Relaxed structures: SrMnSO6

In SrMnSO6, every S atom was replaced by Se or W. Each began in the structure of SrMnSO6, and the atoms and the lattice relaxed within its symmetry.

SrMnSO6 (P312), spin-polarized, relaxed in PBEsol (VASP):
{"group": "P312", "cell": {"a": 4.763, "c": 5.323}, "sites": [["Mn", "1d", "1/3", "2/3", 0.5], ["O", "6l", 0.3962, 0.0326, 0.6819], ["S", "1f", "2/3", "1/3", 0.5], ["Sr", "1a", 0, 0, 0]]}

SrMnSO6 (P312), spin-polarized, relaxed in TM (VASP):
{"group": "P312", "cell": {"a": 4.776, "c": 5.358}, "sites": [["Mn", "1d", "1/3", "2/3", 0.5], ["O", "6l", 0.3958, 0.0337, 0.682], ["S", "1f", "2/3", "1/3", 0.5], ["Sr", "1a", 0, 0, 0]]}

SrMnSeO6 (P312), spin-polarized, relaxed in r2SCAN (our DFT code):
{"group": "P312", "cell": {"a": 4.904, "c": 5.412}, "sites": [["Mn", "1d", "1/3", "2/3", 0.5], ["O", "6l", 0.387, 0.0134, 0.69], ["Se", "1f", "2/3", "1/3", 0.5], ["Sr", "1a", 0, 0, 0]]}

SrMnSeO6 (P312), spin-polarized, relaxed in TM (VASP):
{"group": "P312", "cell": {"a": 4.921, "c": 5.417}, "sites": [["Mn", "1d", "1/3", "2/3", 0.5], ["O", "6l", 0.3861, 0.0125, 0.6923], ["Se", "1f", "2/3", "1/3", 0.5], ["Sr", "1a", 0, 0, 0]]}

SrMnWO6 (P312), spin-polarized, relaxed in PBEsol (VASP):
{"group": "P312", "cell": {"a": 5.069, "c": 5.346}, "sites": [["Mn", "1d", "1/3", "2/3", 0.5], ["O", "6l", 0.0044, 0.3843, 0.7001], ["Sr", "1a", 0, 0, 0], ["W", "1f", "2/3", "1/3", 0.5]]}

SrMnWO6 (P312), spin-polarized, relaxed in TM (VASP):
{"group": "P312", "cell": {"a": 5.091, "c": 5.366}, "sites": [["Mn", "1d", "1/3", "2/3", 0.5], ["O", "6l", 0.0038, 0.3846, 0.7015], ["Sr", "1a", 0, 0, 0], ["W", "1f", "2/3", "1/3", 0.5]]}

SrMnSeO6 (P312), held on the lattice of SrMnSO6, spin-polarized, relaxed in PBEsol (VASP):
{"group": "P312", "cell": {"a": 4.763, "c": 5.323}, "sites": [["Mn", "1d", "1/3", "2/3", 0.5], ["O", "6l", 0.3813, 0.0096, 0.6955], ["Se", "1f", "2/3", "1/3", 0.5], ["Sr", "1a", 0, 0, 0]]}

SrMnSeO6 (P312), held on the lattice of SrMnSO6, spin-polarized, relaxed in r2SCAN (our DFT code):
{"group": "P312", "cell": {"a": 4.761, "c": 5.356}, "sites": [["Mn", "1d", "1/3", "2/3", 0.5], ["O", "6l", 0.3826, 0.0125, 0.6927], ["Se", "1f", "2/3", "1/3", 0.5], ["Sr", "1a", 0, 0, 0]]}

SrMnSeO6 (P312), held on the lattice of SrMnSO6, spin-polarized, relaxed in TM (VASP):
{"group": "P312", "cell": {"a": 4.776, "c": 5.358}, "sites": [["Mn", "1d", "1/3", "2/3", 0.5], ["O", "6l", 0.3819, 0.0117, 0.6953], ["Se", "1f", "2/3", "1/3", 0.5], ["Sr", "1a", 0, 0, 0]]}
